Relaxed structures: HfB

Films of HfB with (001) faces were cut to different thicknesses. Each has the bulk's composition, and bare surfaces. The in-plane lattice was held at the bulk's, and all atoms relaxed.

The (001) surface of HfB (Cmcm), 6.4 Å film, relaxed in r2SCAN:
8
Lattice="3.5073 0 0 -1.7537 4.5683 0 0 0 17.8057" pbc="T T F"
Hf 0 1.176 6.431
B 0 4.184 6.611
B 1.754 0.537 8.137
Hf 1.754 3.231 8.077
Hf 0 1.337 9.729
B 0 4.031 9.668
B 1.754 0.384 11.195
Hf 1.754 3.392 11.375

The (001) surface of HfB (Cmcm), 6.4 Å film, relaxed in PBEsol:
8
Lattice="3.485 0 0 -1.7425 4.5391 0 0 0 17.8057" pbc="T T F"
Hf 0 1.196 6.443
B 0 4.149 6.628
B 1.742 0.534 8.14
Hf 1.742 3.208 8.079
Hf 0 1.331 9.726
B 0 4.005 9.665
B 1.742 0.39 11.177
Hf 1.742 3.343 11.362

The (001) surface of HfB (Cmcm), 8.0 Å film, relaxed in r2SCAN:
10
Lattice="3.5073 0 0 -1.7537 4.5683 0 0 0 19.4076" pbc="T T F"
Hf 0 1.19 6.425
B 0 4.173 6.598
B 1.754 0.525 8.117
Hf 1.754 3.238 8.062
Hf 0 1.329 9.704
B 0 4.051 9.704
B 1.754 0.525 11.29
Hf 1.754 3.238 11.345
B 0 4.173 12.81
Hf 0 1.19 12.983

The (001) surface of HfB (Cmcm), 8.0 Å film, relaxed in PBEsol:
10
Lattice="3.485 0 0 -1.7425 4.5391 0 0 0 19.4076" pbc="T T F"
Hf 0 1.207 6.444
B 0 4.133 6.622
B 1.742 0.52 8.127
Hf 1.742 3.212 8.07
Hf 0 1.313 9.704
B 0 4.024 9.704
B 1.742 0.52 11.28
Hf 1.742 3.212 11.337
B 0 4.133 12.785
Hf 0 1.207 12.963

The (001) surface of HfB (Cmcm), 9.6 Å film, relaxed in r2SCAN:
12
Lattice="3.5073 0 0 -1.7537 4.5683 0 0 0 21.0095" pbc="T T F"
Hf 0 1.182 6.419
B 0 4.152 6.601
B 1.754 0.522 8.113
Hf 1.754 3.233 8.062
Hf 0 1.312 9.696
B 0 4.065 9.694
B 1.754 0.503 11.316
Hf 1.754 3.256 11.313
Hf 0 1.336 12.948
B 0 4.047 12.896
B 1.754 0.416 14.409
Hf 1.754 3.386 14.591

The (001) surface of HfB (Cmcm), 9.6 Å film, relaxed in PBEsol:
12
Lattice="3.485 0 0 -1.7425 4.5391 0 0 0 21.0095" pbc="T T F"
Hf 0 1.2 6.442
B 0 4.121 6.627
B 1.742 0.521 8.127
Hf 1.742 3.208 8.071
Hf 0 1.301 9.698
B 0 4.036 9.699
B 1.742 0.503 11.31
Hf 1.742 3.238 11.312
Hf 0 1.331 12.939
B 0 4.018 12.882
B 1.742 0.418 14.382
Hf 1.742 3.339 14.567
